Relaxed structures: Pb3Cd2Se5

Biaxial strain was applied to Pb3Cd2Se5 in the (001) plane. Positive strain is tensile. Indices refer to the conventional cell of the ordered crystal (C2/m). On the cubic axes of the simpler crystal in which Cd and Pb aren't told apart, (001) is of the type {210}. The atoms and the rest of the lattice relaxed, so that the only stress is the imposed one.

Pb3Cd2Se5 (C2/m), -2% biaxial strain in the (001) plane, relaxed in r2SCAN (VASP):
{"group": "C2/m", "cell": {"a": 12.933, "b": 5.944, "c": 9.384, "beta": 133.29}, "sites": [["Cd", "4i", 0.0996, 0, 0.8984], ["Pb", "2d", 0, 0.5, 0.5], ["Pb", "4i", 0.195, 0.5, 0.2945], ["Se", "2c", 0, 0, 0.5], ["Se", "4i", 0.1184, 0.5, 0.9134], ["Se", "4i", 0.1787, 0, 0.2718]]}

Pb3Cd2Se5 (C2/m), -2% biaxial strain in the (001) plane, relaxed in PBEsol (GPAW):
{"group": "C2/m", "cell": {"a": 12.78, "b": 5.861, "c": 9.247, "beta": 133.26}, "sites": [["Cd", "4i", 0.0985, 0, 0.895], ["Pb", "2d", 0, 0.5, 0.5], ["Pb", "4i", 0.1946, 0.5, 0.2963], ["Se", "2c", 0, 0, 0.5], ["Se", "4i", 0.1185, 0.5, 0.9138], ["Se", "4i", 0.1784, 0, 0.2698]]}

Pb3Cd2Se5 (C2/m), -1% biaxial strain in the (001) plane, relaxed in r2SCAN (VASP):
{"group": "C2/m", "cell": {"a": 13.064, "b": 6.005, "c": 9.4, "beta": 133.84}, "sites": [["Cd", "4i", 0.2009, 0, 0.101], ["Pb", "2c", 0, 0, 0.5], ["Pb", "4i", 0.0993, 0.5, 0.2946], ["Se", "2d", 0, 0.5, 0.5], ["Se", "4i", 0.0932, 0, 0.272], ["Se", "4i", 0.2051, 0.5, 0.0866]]}

Pb3Cd2Se5 (C2/m), -1% biaxial strain in the (001) plane, relaxed in PBEsol (GPAW):
{"group": "C2/m", "cell": {"a": 12.91, "b": 5.921, "c": 9.288, "beta": 133.99}, "sites": [["Cd", "4i", 0.203, 0, 0.1042], ["Pb", "2c", 0, 0, 0.5], ["Pb", "4i", 0.1015, 0.5, 0.2963], ["Se", "2d", 0, 0.5, 0.5], ["Se", "4i", 0.0916, 0, 0.2701], ["Se", "4i", 0.2048, 0.5, 0.0863]]}

Pb3Cd2Se5 (C2/m), +1% biaxial strain in the (001) plane, relaxed in r2SCAN (VASP):
{"group": "C2/m", "cell": {"a": 13.328, "b": 6.126, "c": 9.36, "beta": 134.45}, "sites": [["Cd", "4i", 0.2002, 0, 0.0996], ["Pb", "2c", 0, 0, 0.5], ["Pb", "4i", 0.0989, 0.5, 0.295], ["Se", "2d", 0, 0.5, 0.5], ["Se", "4i", 0.0933, 0, 0.2723], ["Se", "4i", 0.2052, 0.5, 0.0866]]}

Pb3Cd2Se5 (C2/m), +1% biaxial strain in the (001) plane, relaxed in PBEsol (GPAW):
{"group": "C2/m", "cell": {"a": 13.168, "b": 6.04, "c": 9.236, "beta": 134.53}, "sites": [["Cd", "4i", 0.2021, 0, 0.3016], ["Pb", "2c", 0, 0, 0.5], ["Pb", "4i", 0.101, 0.5, 0.9056], ["Se", "2d", 0, 0.5, 0.5], ["Se", "4i", 0.092, 0, 0.9134], ["Se", "4i", 0.2048, 0.5, 0.3234]]}

Pb3Cd2Se5 (C2/m), +2% biaxial strain in the (001) plane, relaxed in r2SCAN (VASP):
{"group": "C2/m", "cell": {"a": 13.277, "b": 6.186, "c": 9.351, "beta": 133.98}, "sites": [["Cd", "4i", 0.1998, 0, 0.3008], ["Pb", "2c", 0, 0, 0.5], ["Pb", "4i", 0.0986, 0.5, 0.9019], ["Se", "2d", 0, 0.5, 0.5], ["Se", "4i", 0.0931, 0, 0.9138], ["Se", "4i", 0.2052, 0.5, 0.3239]]}

Pb3Cd2Se5 (C2/m), +2% biaxial strain in the (001) plane, relaxed in PBEsol (GPAW):
{"group": "C2/m", "cell": {"a": 13.077, "b": 6.1, "c": 9.219, "beta": 133.84}, "sites": [["Cd", "4i", 0.2016, 0, 0.3016], ["Pb", "2c", 0, 0, 0.5], ["Pb", "4i", 0.1008, 0.5, 0.905], ["Se", "2d", 0, 0.5, 0.5], ["Se", "4i", 0.092, 0, 0.9132], ["Se", "4i", 0.2048, 0.5, 0.3233]]}

Pb3Cd2Se5 (C2/m), +2% biaxial strain in the (001) plane, other dimensions held, relaxed in r2SCAN (VASP):
{"group": "C2/m", "cell": {"a": 13.46, "b": 6.186, "c": 9.469, "beta": 134.71}, "sites": [["Cd", "4i", 0.1987, 0, 0.3002], ["Pb", "2c", 0, 0, 0.5], ["Pb", "4i", 0.0973, 0.5, 0.9005], ["Se", "2d", 0, 0.5, 0.5], ["Se", "4i", 0.0928, 0, 0.914], ["Se", "4i", 0.2052, 0.5, 0.324]]}

Pb3Cd2Se5 (C2/m), +2% biaxial strain in the (001) plane, other dimensions held, relaxed in PBEsol (GPAW):
{"group": "C2/m", "cell": {"a": 13.264, "b": 6.1, "c": 9.35, "beta": 134.66}, "sites": [["Cd", "4i", 0.2009, 0, 0.3012], ["Pb", "2c", 0, 0, 0.5], ["Pb", "4i", 0.0998, 0.5, 0.9039], ["Se", "2d", 0, 0.5, 0.5], ["Se", "4i", 0.0916, 0, 0.9133], ["Se", "4i", 0.2049, 0.5, 0.3234]]}
